Crystal record: In2HfZrSi2 (P-3m1)

In2HfZrSi2 was modelled from Mg2HfZrSi2 (P-3m1; itself made from ZrBeSi by substitution) by replacing Mg by In.

Method
VASP relaxed the cell in PBE, with PBE PAW potentials (Si, Zr_sv, In_d, Hf_pv), a 450 eV cutoff, Gaussian smearing of 0.1 eV. A copy was also relaxed with the machine-learned potential SevenNet-l3i5.

Computing times, on virtual CPUs of a shared server
Method | k-points | One run
PBE (VASP) | 10×10×6 | 3.2 min on 1 CPU
SevenNet-l3i5 | n/a | under 1 s on 1 CPU
One run is the wall time to compute the 6-atom cell from scratch, at fixed geometry with those k-points, plus any analysis of its bands, orbitals and charges, which differs between methods.

A machine-learned potential finds that this structure, once disturbed, distorts and gains at least 193 meV per atom. The density of states is a broadened average over interpolated bands, and can be 20% or more from the value at the Fermi level itself.

Structure
Trigonal, P-3m1 (No. 164), with a = 4.817 Å, c = 5.820 Å
In 2d (1/3, 2/3, 0.252)
Si 2d (2/3, 1/3, 0.242)
Zr 1b (0, 0, 1/2)
Hf 1a (0, 0, 0)

Properties
Method | Formation energy (eV/atom) | Volume per atom (Å³) | Density of states at E_F (states/eV per atom)
PBE | 0.018 | 19.49 | 0.74
SevenNet-l3i5 | −0.027 | 20.22 | n/a

It has no band gap in PBE, and the states at the Fermi level are mainly Zr d and Hf d.

Stability
At 0 K, SevenNet-l3i5 finds it unstable against strain.